Relaxed structures: InGa4P5

Films of InGa4P5 with (11-20) faces were cut to different thicknesses. Each has the bulk's composition, and bare surfaces. Indices refer to the conventional cell of the ordered crystal (R3m). On the cubic axes of the simpler crystal in which Ga and In aren't told apart, (11-20) is of the type {110}. The in-plane lattice was held at the bulk's, and all atoms relaxed.

InGa4P5 (R3m), relaxed in HSE06:
{"group": "R3m", "cell": {"a": 3.923, "c": 48.224}, "sites": [["Ga", "3a", 0, 0, 0.0025], ["Ga", "3a", 0, 0, 0.1975], ["Ga", "3a", 0, 0, 0.4009], ["Ga", "3a", 0, 0, 0.7992], ["In", "3a", 0, 0, 0.6004], ["P", "3a", 0, 0, 0.0516], ["P", "3a", 0, 0, 0.2464], ["P", "3a", 0, 0, 0.45], ["P", "3a", 0, 0, 0.6532], ["P", "3a", 0, 0, 0.8483]]}

The (11-20) surface of InGa4P5 (R3m), 3.9 Å film, relaxed in HSE06:
20
Lattice="16.2332 -0.0002 0 -0.9479 6.7282 0 0 0 14.9524" pbc="T T F"
P 4.107 1.62 6.115
P 0.052 5.447 6.328
P 10.634 0.2 6.366
P 13.474 2.821 6.359
P 6.842 4.305 6.36
Ga 6.122 2.219 7.117
In 2.305 6.229 7.146
Ga 12.712 0.798 7.218
Ga 15.55 3.42 7.219
Ga 8.924 4.9 7.207
Ga 16.024 0.056 7.733
Ga 9.398 1.535 7.745
Ga 12.238 4.162 7.735
In 2.779 2.865 7.806
Ga 5.648 5.583 7.836
P 7.316 0.94 8.592
P 0.526 2.083 8.625
P 10.16 3.564 8.587
P 13 6.185 8.593
P 3.633 4.984 8.837

The (11-20) surface of InGa4P5 (R3m), 3.9 Å film, relaxed in r2SCAN:
20
Lattice="16.2094 0.0005 0 -0.9462 6.7161 0 0 0 14.9524" pbc="T T F"
P 4.109 1.62 6.106
P 0.05 5.428 6.333
P 10.617 0.203 6.375
P 13.454 2.812 6.368
P 6.831 4.304 6.368
Ga 6.114 2.22 7.113
In 2.305 6.22 7.149
Ga 12.691 0.796 7.221
Ga 15.526 3.407 7.222
Ga 8.908 4.896 7.209
Ga 15.999 0.049 7.73
Ga 9.381 1.538 7.743
Ga 12.218 4.154 7.731
In 2.779 2.862 7.804
Ga 5.641 5.578 7.84
P 7.304 0.946 8.584
P 0.523 2.069 8.619
P 10.144 3.561 8.578
P 12.981 6.17 8.585
P 3.636 4.978 8.846

The (11-20) surface of InGa4P5 (R3m), 5.9 Å film, relaxed in HSE06:
30
Lattice="16.2332 -0.0002 0 -0.9479 6.7282 0 0 0 16.9047" pbc="T T F"
P 3.981 1.779 6.125
P 10.495 0.337 6.341
P 13.316 2.987 6.342
P 6.758 4.397 6.335
P -0.158 5.655 6.319
In 2.279 6.189 6.679
Ga 6.155 2.197 6.833
Ga 12.708 0.803 6.879
Ga 15.528 3.462 6.875
Ga 8.964 4.875 6.875
P 7.318 0.906 8.452
Ga 9.693 1.213 8.452
P 0.51 2.163 8.452
In 3.07 2.523 8.452
P 10.156 3.569 8.452
Ga 12.524 3.87 8.452
P 3.617 4.979 8.452
Ga 5.977 5.261 8.452
P 12.961 6.231 8.452
Ga -0.894 6.522 8.452
Ga 12.708 0.803 10.025
Ga 15.528 3.462 10.029
Ga 8.964 4.875 10.03
Ga 6.155 2.197 10.072
In 2.279 6.189 10.225
P 10.495 0.337 10.563
P 13.316 2.987 10.563
P 6.758 4.397 10.569
P -0.158 5.655 10.586
P 3.981 1.779 10.78

The (11-20) surface of InGa4P5 (R3m), 5.9 Å film, relaxed in r2SCAN:
30
Lattice="16.2094 0.0005 0 -0.9462 6.7161 0 0 0 16.9047" pbc="T T F"
P 3.984 1.78 6.117
P 10.479 0.338 6.344
P 13.294 2.98 6.345
P 6.753 4.39 6.338
P -0.166 5.643 6.321
In 2.277 6.175 6.674
Ga 6.149 2.195 6.833
Ga 12.685 0.803 6.884
Ga 15.499 3.457 6.879
Ga 8.952 4.87 6.879
P 7.308 0.906 8.452
Ga 9.679 1.214 8.452
P 0.504 2.158 8.452
In 3.07 2.512 8.452
P 10.142 3.564 8.452
Ga 12.504 3.863 8.452
P 3.621 4.97 8.452
Ga 5.975 5.253 8.452
P 12.94 6.219 8.452
Ga -0.896 6.51 8.452
Ga 12.685 0.803 10.021
Ga 15.499 3.457 10.026
Ga 8.952 4.87 10.025
Ga 6.149 2.195 10.071
In 2.277 6.175 10.231
P 10.479 0.338 10.561
P 13.294 2.98 10.56
P 6.753 4.39 10.567
P -0.166 5.643 10.584
P 3.984 1.78 10.788

The (11-20) surface of InGa4P5 (R3m), 7.8 Å film, relaxed in HSE06:
40
Lattice="16.2332 -0.0002 0 -0.9479 6.7282 0 0 0 18.8569" pbc="T T F"
P 4.007 1.769 6.022
P 6.756 4.403 6.345
P -0.169 5.657 6.312
P 10.507 0.333 6.352
P 13.296 2.992 6.352
In 2.247 6.244 6.747
Ga 6.12 2.224 6.901
Ga 12.683 0.838 6.998
Ga 15.475 3.501 6.979
Ga 8.929 4.91 6.989
In 2.987 2.596 8.22
Ga 9.637 1.273 8.349
Ga 12.459 3.932 8.365
Ga 5.905 5.326 8.358
Ga 15.296 6.589 8.354
P 7.282 0.949 8.485
P 0.466 2.209 8.486
P 10.108 3.61 8.515
P 3.564 5.021 8.48
P 12.939 6.268 8.511
P 10.582 0.245 10.342
P 13.413 2.904 10.346
P 4.038 1.657 10.377
P 6.808 4.313 10.372
P -0.008 5.573 10.371
Ga 12.933 0.567 10.492
Ga 6.379 1.962 10.499
Ga 15.77 3.225 10.503
Ga 9.163 4.637 10.508
In 2.513 5.96 10.637
Ga 15.949 0.137 11.878
Ga 9.403 1.546 11.868
Ga 12.209 4.202 11.859
Ga 5.646 5.588 11.956
In 2.721 2.88 12.11
P 7.23 1.039 12.512
P 0.305 2.293 12.545
P 10.033 3.697 12.505
P 12.822 6.356 12.505
P 3.533 5.133 12.835

The (11-20) surface of InGa4P5 (R3m), 7.8 Å film, relaxed in r2SCAN:
40
Lattice="16.2094 0.0005 0 -0.9462 6.7161 0 0 0 18.8569" pbc="T T F"
P 4.012 1.771 6.012
P -0.178 5.645 6.32
P 10.492 0.333 6.361
P 13.272 2.986 6.362
P 6.749 4.398 6.354
In 2.245 6.233 6.742
Ga 6.115 2.222 6.899
Ga 12.663 0.836 7.003
Ga 15.446 3.494 6.982
Ga 8.917 4.903 6.994
In 2.986 2.587 8.216
Ga 9.623 1.272 8.355
Ga 12.439 3.925 8.372
Ga 5.901 5.319 8.365
Ga 15.271 6.576 8.36
P 7.273 0.95 8.481
P 0.461 2.203 8.482
P 10.093 3.604 8.513
P 3.566 5.012 8.479
P 12.918 6.256 8.509
P 10.566 0.246 10.344
P 13.391 2.898 10.348
P 4.039 1.654 10.377
P 6.8 4.308 10.376
P -0.012 5.561 10.375
Ga 12.912 0.566 10.485
Ga 6.374 1.961 10.492
Ga 15.744 3.218 10.497
Ga 9.15 4.63 10.502
In 2.513 5.945 10.641
Ga 15.919 0.136 11.875
Ga 9.39 1.545 11.863
Ga 12.19 4.194 11.854
Ga 5.642 5.58 11.958
In 2.718 2.875 12.115
P 7.222 1.04 12.503
P 0.295 2.287 12.537
P 10.019 3.691 12.496
P 12.799 6.344 12.495
P 3.538 5.129 12.845
